Relaxed structures: In4GaP2Sb3

Biaxial strain was applied to In4GaP2Sb3 in the (0001) plane. Positive strain is tensile. Indices refer to the conventional cell of the ordered crystal (R3m). The atoms and the rest of the lattice relaxed, so that the only stress is the imposed one.

In4GaP2Sb3 (R3m), relaxed in N12 (VASP):
{"group": "R3m", "cell": {"a": 4.36, "c": 53.635}, "sites": [["Ga", "3a", 0, 0, 0.4025], ["In", "3a", 0, 0, 0.1992], ["In", "3a", 0, 0, 0.5934], ["In", "3a", 0, 0, 0.8049], ["In", "3a", 0, 0, 0.9995], ["P", "3a", 0, 0, 0.1517], ["P", "3a", 0, 0, 0.5463], ["Sb", "3a", 0, 0, 0.3532], ["Sb", "3a", 0, 0, 0.7519], ["Sb", "3a", 0, 0, 0.9473]]}

In4GaP2Sb3 (R3m), relaxed in PBE0-1/3 (our DFT code):
{"group": "R3m", "cell": {"a": 4.364, "c": 53.647}, "sites": [["Ga", "3a", 0, 0, 0.4022], ["In", "3a", 0, 0, 0.1993], ["In", "3a", 0, 0, 0.5941], ["In", "3a", 0, 0, 0.8042], ["In", "3a", 0, 0, 0.9996], ["P", "3a", 0, 0, 0.1517], ["P", "3a", 0, 0, 0.5467], ["Sb", "3a", 0, 0, 0.3531], ["Sb", "3a", 0, 0, 0.7516], ["Sb", "3a", 0, 0, 0.9476]]}

In4GaP2Sb3 (R3m), relaxed in vdW-DF-cx (SIESTA):
{"group": "R3m", "cell": {"a": 4.416, "c": 54.189}, "sites": [["Ga", "3a", 0, 0, 0.5974], ["In", "3a", 0, 0, 0.0005], ["In", "3a", 0, 0, 0.1953], ["In", "3a", 0, 0, 0.4064], ["In", "3a", 0, 0, 0.8007], ["P", "3a", 0, 0, 0.4538], ["P", "3a", 0, 0, 0.8485], ["Sb", "3a", 0, 0, 0.0526], ["Sb", "3a", 0, 0, 0.2481], ["Sb", "3a", 0, 0, 0.6468]]}

In4GaP2Sb3 (R3m), +0.8% biaxial strain in the (0001) plane, relaxed in r2SCAN (our DFT code):
{"group": "R3m", "cell": {"a": 4.426, "c": 53.72}, "sites": [["Ga", "3a", 0, 0, 0.5976], ["In", "3a", 0, 0, 0.0002], ["In", "3a", 0, 0, 0.1956], ["In", "3a", 0, 0, 0.4059], ["In", "3a", 0, 0, 0.8006], ["P", "3a", 0, 0, 0.4535], ["P", "3a", 0, 0, 0.8484], ["Sb", "3a", 0, 0, 0.0526], ["Sb", "3a", 0, 0, 0.2486], ["Sb", "3a", 0, 0, 0.647]]}

In4GaP2Sb3 (R3m), +0.8% biaxial strain in the (0001) plane, relaxed in PBEsol (our DFT code):
{"group": "R3m", "cell": {"a": 4.404, "c": 53.426}, "sites": [["Ga", "3a", 0, 0, 0.5973], ["In", "3a", 0, 0, 0.0003], ["In", "3a", 0, 0, 0.1952], ["In", "3a", 0, 0, 0.4063], ["In", "3a", 0, 0, 0.8006], ["P", "3a", 0, 0, 0.4538], ["P", "3a", 0, 0, 0.8486], ["Sb", "3a", 0, 0, 0.0527], ["Sb", "3a", 0, 0, 0.2483], ["Sb", "3a", 0, 0, 0.6468]]}

In4GaP2Sb3 (R3m), +0.8% biaxial strain in the (0001) plane, relaxed in HSE06 (our DFT code):
{"group": "R3m", "cell": {"a": 4.421, "c": 53.702}, "sites": [["Ga", "3a", 0, 0, 0.4023], ["In", "3a", 0, 0, 0.1994], ["In", "3a", 0, 0, 0.5941], ["In", "3a", 0, 0, 0.8044], ["In", "3a", 0, 0, 0.9997], ["P", "3a", 0, 0, 0.1516], ["P", "3a", 0, 0, 0.5466], ["Sb", "3a", 0, 0, 0.3529], ["Sb", "3a", 0, 0, 0.7515], ["Sb", "3a", 0, 0, 0.9474]]}

In4GaP2Sb3 (R3m), +0.8% biaxial strain in the (0001) plane, relaxed in PBE0-1/3 (our DFT code):
{"group": "R3m", "cell": {"a": 4.399, "c": 53.418}, "sites": [["Ga", "3a", 0, 0, 0.4022], ["In", "3a", 0, 0, 0.1994], ["In", "3a", 0, 0, 0.5943], ["In", "3a", 0, 0, 0.8043], ["In", "3a", 0, 0, 0.9998], ["P", "3a", 0, 0, 0.1516], ["P", "3a", 0, 0, 0.5466], ["Sb", "3a", 0, 0, 0.3529], ["Sb", "3a", 0, 0, 0.7514], ["Sb", "3a", 0, 0, 0.9475]]}

In4GaP2Sb3 (R3m), +0.8% biaxial strain in the (0001) plane, relaxed in vdW-DF-cx (SIESTA):
{"group": "R3m", "cell": {"a": 4.451, "c": 53.93}, "sites": [["Ga", "3a", 0, 0, 0.5973], ["In", "3a", 0, 0, 0.0004], ["In", "3a", 0, 0, 0.1952], ["In", "3a", 0, 0, 0.4062], ["In", "3a", 0, 0, 0.8006], ["P", "3a", 0, 0, 0.4539], ["P", "3a", 0, 0, 0.8486], ["Sb", "3a", 0, 0, 0.0527], ["Sb", "3a", 0, 0, 0.2482], ["Sb", "3a", 0, 0, 0.647]]}

In4GaP2Sb3 (R3m), +1.6% biaxial strain in the (0001) plane, relaxed in r2SCAN (our DFT code):
{"group": "R3m", "cell": {"a": 4.461, "c": 53.492}, "sites": [["Ga", "3a", 0, 0, 0.4024], ["In", "3a", 0, 0, 0.1995], ["In", "3a", 0, 0, 0.5942], ["In", "3a", 0, 0, 0.8046], ["In", "3a", 0, 0, 0.9999], ["P", "3a", 0, 0, 0.1515], ["P", "3a", 0, 0, 0.5464], ["Sb", "3a", 0, 0, 0.3528], ["Sb", "3a", 0, 0, 0.7513], ["Sb", "3a", 0, 0, 0.9473]]}

In4GaP2Sb3 (R3m), +1.6% biaxial strain in the (0001) plane, relaxed in PBEsol (our DFT code):
{"group": "R3m", "cell": {"a": 4.439, "c": 53.175}, "sites": [["Ga", "3a", 0, 0, 0.4028], ["In", "3a", 0, 0, 0.1995], ["In", "3a", 0, 0, 0.5939], ["In", "3a", 0, 0, 0.8049], ["In", "3a", 0, 0, 0.9998], ["P", "3a", 0, 0, 0.1513], ["P", "3a", 0, 0, 0.5461], ["Sb", "3a", 0, 0, 0.353], ["Sb", "3a", 0, 0, 0.7516], ["Sb", "3a", 0, 0, 0.9472]]}

In4GaP2Sb3 (R3m), +1.6% biaxial strain in the (0001) plane, relaxed in HSE06 (our DFT code):
{"group": "R3m", "cell": {"a": 4.457, "c": 53.48}, "sites": [["Ga", "3a", 0, 0, 0.4024], ["In", "3a", 0, 0, 0.1995], ["In", "3a", 0, 0, 0.5943], ["In", "3a", 0, 0, 0.8046], ["In", "3a", 0, 0, 0.9999], ["P", "3a", 0, 0, 0.1515], ["P", "3a", 0, 0, 0.5465], ["Sb", "3a", 0, 0, 0.3527], ["Sb", "3a", 0, 0, 0.7514], ["Sb", "3a", 0, 0, 0.9473]]}

In4GaP2Sb3 (R3m), +1.6% biaxial strain in the (0001) plane, relaxed in PBE0-1/3 (our DFT code):
{"group": "R3m", "cell": {"a": 4.434, "c": 53.193}, "sites": [["Ga", "3a", 0, 0, 0.4023], ["In", "3a", 0, 0, 0.1996], ["In", "3a", 0, 0, 0.5945], ["In", "3a", 0, 0, 0.8044], ["In", "3a", 0, 0, 0.9999], ["P", "3a", 0, 0, 0.1515], ["P", "3a", 0, 0, 0.5465], ["Sb", "3a", 0, 0, 0.3527], ["Sb", "3a", 0, 0, 0.7513], ["Sb", "3a", 0, 0, 0.9473]]}

In4GaP2Sb3 (R3m), +1.6% biaxial strain in the (0001) plane, relaxed in vdW-DF-cx (SIESTA):
{"group": "R3m", "cell": {"a": 4.487, "c": 53.674}, "sites": [["Ga", "3a", 0, 0, 0.5972], ["In", "3a", 0, 0, 0.0003], ["In", "3a", 0, 0, 0.195], ["In", "3a", 0, 0, 0.406], ["In", "3a", 0, 0, 0.8004], ["P", "3a", 0, 0, 0.4539], ["P", "3a", 0, 0, 0.8487], ["Sb", "3a", 0, 0, 0.0529], ["Sb", "3a", 0, 0, 0.2483], ["Sb", "3a", 0, 0, 0.6471]]}

In4GaP2Sb3 (R3m), +2.4% biaxial strain in the (0001) plane, relaxed in r2SCAN (our DFT code):
{"group": "R3m", "cell": {"a": 4.497, "c": 53.272}, "sites": [["Ga", "3a", 0, 0, 0.4025], ["In", "3a", 0, 0, 0], ["In", "3a", 0, 0, 0.1996], ["In", "3a", 0, 0, 0.5944], ["In", "3a", 0, 0, 0.8047], ["P", "3a", 0, 0, 0.1514], ["P", "3a", 0, 0, 0.5464], ["Sb", "3a", 0, 0, 0.3526], ["Sb", "3a", 0, 0, 0.7512], ["Sb", "3a", 0, 0, 0.9471]]}

In4GaP2Sb3 (R3m), +2.4% biaxial strain in the (0001) plane, relaxed in PBEsol (our DFT code):
{"group": "R3m", "cell": {"a": 4.474, "c": 52.925}, "sites": [["Ga", "3a", 0, 0, 0.4028], ["In", "3a", 0, 0, 0.1996], ["In", "3a", 0, 0, 0.5941], ["In", "3a", 0, 0, 0.805], ["In", "3a", 0, 0, 0], ["P", "3a", 0, 0, 0.1512], ["P", "3a", 0, 0, 0.546], ["Sb", "3a", 0, 0, 0.3528], ["Sb", "3a", 0, 0, 0.7514], ["Sb", "3a", 0, 0, 0.9471]]}

In4GaP2Sb3 (R3m), +2.4% biaxial strain in the (0001) plane, relaxed in N12 (VASP):
{"group": "R3m", "cell": {"a": 4.465, "c": 52.954}, "sites": [["Ga", "3a", 0, 0, 0.4028], ["In", "3a", 0, 0, 0.1995], ["In", "3a", 0, 0, 0.5939], ["In", "3a", 0, 0, 0.8052], ["In", "3a", 0, 0, 0.9999], ["P", "3a", 0, 0, 0.1515], ["P", "3a", 0, 0, 0.5461], ["Sb", "3a", 0, 0, 0.3527], ["Sb", "3a", 0, 0, 0.7516], ["Sb", "3a", 0, 0, 0.9469]]}

In4GaP2Sb3 (R3m), +2.4% biaxial strain in the (0001) plane, relaxed in HSE06 (our DFT code):
{"group": "R3m", "cell": {"a": 4.492, "c": 53.244}, "sites": [["Ga", "3a", 0, 0, 0.5976], ["In", "3a", 0, 0, 0], ["In", "3a", 0, 0, 0.1953], ["In", "3a", 0, 0, 0.4055], ["In", "3a", 0, 0, 0.8003], ["P", "3a", 0, 0, 0.4535], ["P", "3a", 0, 0, 0.8486], ["Sb", "3a", 0, 0, 0.0529], ["Sb", "3a", 0, 0, 0.2488], ["Sb", "3a", 0, 0, 0.6475]]}

In4GaP2Sb3 (R3m), +2.4% biaxial strain in the (0001) plane, relaxed in PBE0-1/3 (our DFT code):
{"group": "R3m", "cell": {"a": 4.469, "c": 52.967}, "sites": [["Ga", "3a", 0, 0, 0.4023], ["In", "3a", 0, 0, 0], ["In", "3a", 0, 0, 0.1997], ["In", "3a", 0, 0, 0.5946], ["In", "3a", 0, 0, 0.8045], ["P", "3a", 0, 0, 0.1514], ["P", "3a", 0, 0, 0.5465], ["Sb", "3a", 0, 0, 0.3525], ["Sb", "3a", 0, 0, 0.7512], ["Sb", "3a", 0, 0, 0.9472]]}

In4GaP2Sb3 (R3m), +2.4% biaxial strain in the (0001) plane, relaxed in vdW-DF-cx (SIESTA):
{"group": "R3m", "cell": {"a": 4.522, "c": 53.413}, "sites": [["Ga", "3a", 0, 0, 0.4029], ["In", "3a", 0, 0, 0.1997], ["In", "3a", 0, 0, 0.5942], ["In", "3a", 0, 0, 0.8051], ["In", "3a", 0, 0, 0.9999], ["P", "3a", 0, 0, 0.1512], ["P", "3a", 0, 0, 0.546], ["Sb", "3a", 0, 0, 0.3526], ["Sb", "3a", 0, 0, 0.7515], ["Sb", "3a", 0, 0, 0.947]]}

In4GaP2Sb3 (R3m), +2.4% biaxial strain in the (0001) plane, other dimensions held, relaxed in r2SCAN (our DFT code):
{"group": "R3m", "cell": {"a": 4.497, "c": 53.961}, "sites": [["Ga", "3a", 0, 0, 0.4023], ["In", "3a", 0, 0, 0.1995], ["In", "3a", 0, 0, 0.5943], ["In", "3a", 0, 0, 0.8045], ["In", "3a", 0, 0, 0.9999], ["P", "3a", 0, 0, 0.1516], ["P", "3a", 0, 0, 0.5466], ["Sb", "3a", 0, 0, 0.3527], ["Sb", "3a", 0, 0, 0.7513], ["Sb", "3a", 0, 0, 0.9473]]}

In4GaP2Sb3 (R3m), +2.4% biaxial strain in the (0001) plane, other dimensions held, relaxed in PBEsol (our DFT code):
{"group": "R3m", "cell": {"a": 4.474, "c": 53.675}, "sites": [["Ga", "3a", 0, 0, 0.4026], ["In", "3a", 0, 0, 0.1995], ["In", "3a", 0, 0, 0.5939], ["In", "3a", 0, 0, 0.8049], ["In", "3a", 0, 0, 0.9998], ["P", "3a", 0, 0, 0.1514], ["P", "3a", 0, 0, 0.5463], ["Sb", "3a", 0, 0, 0.3529], ["Sb", "3a", 0, 0, 0.7515], ["Sb", "3a", 0, 0, 0.9472]]}

In4GaP2Sb3 (R3m), +2.4% biaxial strain in the (0001) plane, other dimensions held, relaxed in HSE06 (our DFT code):
{"group": "R3m", "cell": {"a": 4.492, "c": 53.93}, "sites": [["Ga", "3a", 0, 0, 0.5977], ["In", "3a", 0, 0, 0.0002], ["In", "3a", 0, 0, 0.1955], ["In", "3a", 0, 0, 0.4056], ["In", "3a", 0, 0, 0.8005], ["P", "3a", 0, 0, 0.4533], ["P", "3a", 0, 0, 0.8484], ["Sb", "3a", 0, 0, 0.0528], ["Sb", "3a", 0, 0, 0.2487], ["Sb", "3a", 0, 0, 0.6474]]}

In4GaP2Sb3 (R3m), +2.4% biaxial strain in the (0001) plane, other dimensions held, relaxed in PBE0-1/3 (our DFT code):
{"group": "R3m", "cell": {"a": 4.469, "c": 53.652}, "sites": [["Ga", "3a", 0, 0, 0.4022], ["In", "3a", 0, 0, 0.1996], ["In", "3a", 0, 0, 0.5945], ["In", "3a", 0, 0, 0.8044], ["In", "3a", 0, 0, 0.9999], ["P", "3a", 0, 0, 0.1516], ["P", "3a", 0, 0, 0.5467], ["Sb", "3a", 0, 0, 0.3526], ["Sb", "3a", 0, 0, 0.7513], ["Sb", "3a", 0, 0, 0.9473]]}

In4GaP2Sb3 (R3m), +2.4% biaxial strain in the (0001) plane, other dimensions held, relaxed in vdW-DF-cx (SIESTA):
{"group": "R3m", "cell": {"a": 4.522, "c": 54.194}, "sites": [["Ga", "3a", 0, 0, 0.4027], ["In", "3a", 0, 0, 0.1995], ["In", "3a", 0, 0, 0.594], ["In", "3a", 0, 0, 0.8049], ["In", "3a", 0, 0, 0.9997], ["P", "3a", 0, 0, 0.1514], ["P", "3a", 0, 0, 0.5462], ["Sb", "3a", 0, 0, 0.3528], ["Sb", "3a", 0, 0, 0.7516], ["Sb", "3a", 0, 0, 0.9471]]}
